Relaxed structures: KBiSe2

Hydrostatic pressure was applied to KBiSe2. The atoms and the lattice relaxed at each pressure.

KBiSe2 (R3m), relaxed in LDA (GPAW):
{"group": "R3m", "cell": {"a": 4.166, "c": 22.893}, "sites": [["Bi", "3a", 0, 0, 0.8314], ["K", "3a", 0, 0, 0.9999], ["Se", "3a", 0, 0, 0.2373], ["Se", "3a", 0, 0, 0.4257]]}

KBiSe2 (R3m), at 1.5 GPa, relaxed in r2SCAN (our DFT code):
{"group": "R3m", "cell": {"a": 4.205, "c": 23.214}, "sites": [["Bi", "3a", 0, 0, 0.8314], ["K", "3a", 0, 0, 0.9998], ["Se", "3a", 0, 0, 0.2369], ["Se", "3a", 0, 0, 0.4262]]}

KBiSe2 (R3m), at 1.5 GPa, relaxed in PBEsol (our DFT code):
{"group": "R3m", "cell": {"a": 4.165, "c": 23.013}, "sites": [["Bi", "3a", 0, 0, 0.1686], ["K", "3a", 0, 0, 0.0002], ["Se", "3a", 0, 0, 0.5743], ["Se", "3a", 0, 0, 0.7627]]}

KBiSe2 (R3m), at 1.5 GPa, relaxed in LDA (GPAW):
{"group": "R3m", "cell": {"a": 4.118, "c": 22.623}, "sites": [["Bi", "3a", 0, 0, 0.1686], ["K", "3a", 0, 0, 0.0002], ["Se", "3a", 0, 0, 0.5754], ["Se", "3a", 0, 0, 0.7616]]}

KBiSe2 (R3m), at 3 GPa, relaxed in r2SCAN (our DFT code):
{"group": "R3m", "cell": {"a": 4.16, "c": 22.956}, "sites": [["Bi", "3a", 0, 0, 0.8314], ["K", "3a", 0, 0, 0.9997], ["Se", "3a", 0, 0, 0.2379], ["Se", "3a", 0, 0, 0.4252]]}

KBiSe2 (R3m), at 3 GPa, relaxed in PBEsol (our DFT code):
{"group": "R3m", "cell": {"a": 4.119, "c": 22.759}, "sites": [["Bi", "3a", 0, 0, 0.8314], ["K", "3a", 0, 0, 0.9997], ["Se", "3a", 0, 0, 0.2384], ["Se", "3a", 0, 0, 0.4247]]}

KBiSe2 (R3m), at 3 GPa, relaxed in LDA (GPAW):
{"group": "R3m", "cell": {"a": 4.077, "c": 22.403}, "sites": [["Bi", "3a", 0, 0, 0.1686], ["K", "3a", 0, 0, 0.0003], ["Se", "3a", 0, 0, 0.5763], ["Se", "3a", 0, 0, 0.7606]]}

KBiSe2 (R3m), at 4.5 GPa, relaxed in r2SCAN (our DFT code):
{"group": "R3m", "cell": {"a": 4.12, "c": 22.741}, "sites": [["Bi", "3a", 0, 0, 0.1686], ["K", "3a", 0, 0, 0.0004], ["Se", "3a", 0, 0, 0.5756], ["Se", "3a", 0, 0, 0.7613]]}

KBiSe2 (R3m), at 4.5 GPa, relaxed in PBEsol (our DFT code):
{"group": "R3m", "cell": {"a": 4.078, "c": 22.547}, "sites": [["Bi", "3a", 0, 0, 0.1686], ["K", "3a", 0, 0, 0.0003], ["Se", "3a", 0, 0, 0.5761], ["Se", "3a", 0, 0, 0.7607]]}

KBiSe2 (R3m), at 4.5 GPa, relaxed in LDA (GPAW):
{"group": "R3m", "cell": {"a": 4.04, "c": 22.218}, "sites": [["Bi", "3a", 0, 0, 0.8314], ["K", "3a", 0, 0, 0.9996], ["Se", "3a", 0, 0, 0.2402], ["Se", "3a", 0, 0, 0.423]]}

KBiSe2 (R3m), at 6 GPa, relaxed in r2SCAN (our DFT code):
{"group": "R3m", "cell": {"a": 4.084, "c": 22.559}, "sites": [["Bi", "3a", 0, 0, 0.8314], ["K", "3a", 0, 0, 0.9996], ["Se", "3a", 0, 0, 0.2394], ["Se", "3a", 0, 0, 0.4238]]}

KBiSe2 (R3m), at 6 GPa, relaxed in PBEsol (our DFT code):
{"group": "R3m", "cell": {"a": 4.042, "c": 22.369}, "sites": [["Bi", "3a", 0, 0, 0.1686], ["K", "3a", 0, 0, 0.0004], ["Se", "3a", 0, 0, 0.5769], ["Se", "3a", 0, 0, 0.76]]}

KBiSe2 (R3m), at 6 GPa, relaxed in LDA (GPAW):
{"group": "R3m", "cell": {"a": 4.006, "c": 22.062}, "sites": [["Bi", "3a", 0, 0, 0.8314], ["K", "3a", 0, 0, 0.9996], ["Se", "3a", 0, 0, 0.2409], ["Se", "3a", 0, 0, 0.4223]]}
